Relaxed structures: In2Ga3Al2As7

One point defect at a time was put into In2Ga3Al2As7: In-on-Al antisite (site 2 of 2); As vacancy (next to 3 Al and 1 In); As vacancy (next to 2 Ga and 2 In). The perfect cell has 28 atoms. Its lattice was held, and the atoms relaxed.

In2Ga3Al2As7 (P1), relaxed in PBEsol (GPAW):
28
Lattice="-6.7855 2.0509 0.0025 0 8.2037 0 1.2381 -4.1018 -12.244" pbc="T T T"
Al 1.193 0 -12.12
Al 1.193 4.102 -12.12
As -1.222 0 -11.657
As -1.222 4.102 -11.657
Al -1.854 -2.051 -10.431
Al -1.854 2.051 -10.431
As -4.296 2.05 -10.016
As -4.296 6.152 -10.016
Ga -4.912 0 -8.746
Ga -4.912 4.102 -8.746
As -0.577 -2.052 -8.322
As -0.577 2.05 -8.322
Ga -1.197 0 -7.066
Ga -1.197 4.102 -7.066
As -3.639 0 -6.622
As -3.639 4.102 -6.622
Ga -4.279 2.051 -5.376
Ga -4.279 6.153 -5.376
As 0.088 0 -4.969
As 0.088 4.102 -4.969
In -0.593 2.051 -3.528
In -0.593 6.153 -3.528
As -3.171 2.051 -3.184
As -3.171 6.153 -3.184
In -3.751 4.103 -1.701
In -3.751 8.205 -1.701
As -6.3 4.102 -1.135
As -6.3 8.203 -1.135

A neutral In-on-Al antisite (site 2 of 2) in In2Ga3Al2As7 (P1), 28-atom cell, relaxed in PBEsol (GPAW):
28
Lattice="-6.7855 2.0509 0.0025 0 8.2037 0 1.2381 -4.1018 -12.244" pbc="T T T"
Al 1.222 0.02 -12.133
Al 1.189 4.082 -12.144
As -1.186 0.093 -11.734
As -1.212 4.007 -11.747
In -1.864 -2.051 -10.433
Al -1.862 2.049 -10.431
As -4.302 2.051 -10.013
As -4.431 6.153 -9.984
Ga -4.918 0.02 -8.717
Ga -4.945 4.083 -8.733
As -0.601 2.04 -8.311
As -0.541 -2.041 -8.195
Ga -1.202 0.019 -7.011
Ga -1.197 4.083 -7.034
As -3.637 0.006 -6.61
As -3.644 4.096 -6.634
Ga -4.274 2.058 -5.372
Ga -4.284 6.147 -5.403
As 0.096 4.086 -4.951
As 0.102 0.017 -4.935
In -0.576 2.056 -3.492
In -0.583 6.149 -3.537
As -3.155 2.062 -3.191
As -3.162 6.142 -3.235
In -3.743 8.188 -1.765
In -3.755 4.119 -1.734
As -6.267 8.204 -1.16
As -6.287 4.102 -1.11

A neutral As vacancy (next to 3 Al and 1 In) in In2Ga3Al2As7 (P1), 28-atom cell, spin-polarized, relaxed in PBEsol (GPAW):
27
Lattice="-6.7855 2.0509 0.0025 0 8.2037 0 1.2381 -4.1018 -12.244" pbc="T T T"
Al -5.305 2.017 -12.233
Al 1.163 4.112 -12.125
As -1.267 4.107 -11.785
Al -1.876 -1.99 -10.671
Al -1.91 2.006 -10.689
As -4.32 2.044 -9.989
As -4.29 6.183 -10.029
Ga -4.952 4.133 -8.758
Ga -4.937 -0.011 -8.684
As -0.636 -2.001 -8.473
As -0.655 2.006 -8.502
Ga -1.251 4.1 -7.214
Ga -1.217 0.006 -7.101
As -3.674 4.1 -6.633
As -3.644 0.007 -6.519
Ga -4.279 6.109 -5.279
Ga -4.249 2.1 -5.24
As 0.05 4.105 -5.072
As 0.066 -0.008 -4.975
In -0.63 2.073 -3.561
In -0.728 6.124 -3.578
As -3.18 2.299 -2.968
As -3.26 5.892 -2.997
In -3.708 8.196 -1.889
As -6.164 4.049 -1.179
As -6.307 8.219 -1.198
In -3.424 4.112 -0.75

A neutral As vacancy (next to 2 Ga and 2 In) in In2Ga3Al2As7 (P1), 28-atom cell, relaxed in PBEsol (GPAW):
27
Lattice="-6.7855 2.0509 0.0025 0 8.2037 0 1.2381 -4.1018 -12.244" pbc="T T T"
Al 1.215 4.135 -12.14
As -1.154 -0.009 -11.639
As -1.21 4.125 -11.623
Al -1.87 -2.027 -10.382
Al -1.834 2.046 -10.421
As -4.299 2.054 -10.083
As -4.329 6.197 -9.981
Ga -4.907 4.097 -8.751
Ga -4.945 0.071 -8.713
As -0.585 2.081 -8.255
As -0.63 -2.008 -8.202
Ga -1.47 0.069 -7.118
Ga -1.217 4.115 -6.946
As -3.681 4.156 -6.598
As -3.859 0.19 -6.467
Ga -4.38 6.212 -5.379
Ga -4.448 2.302 -5.072
As 0.02 3.99 -4.836
In -0.171 1.345 -3.924
In -0.649 6.295 -3.61
As -2.825 1.993 -3.225
As -3.223 6.155 -3.185
In -3.617 4.007 -1.724
In -3.733 8.261 -1.72
As -6.246 4.013 -1.333
As -6.302 8.236 -1.187
Al -6.782 6.09 -0.02
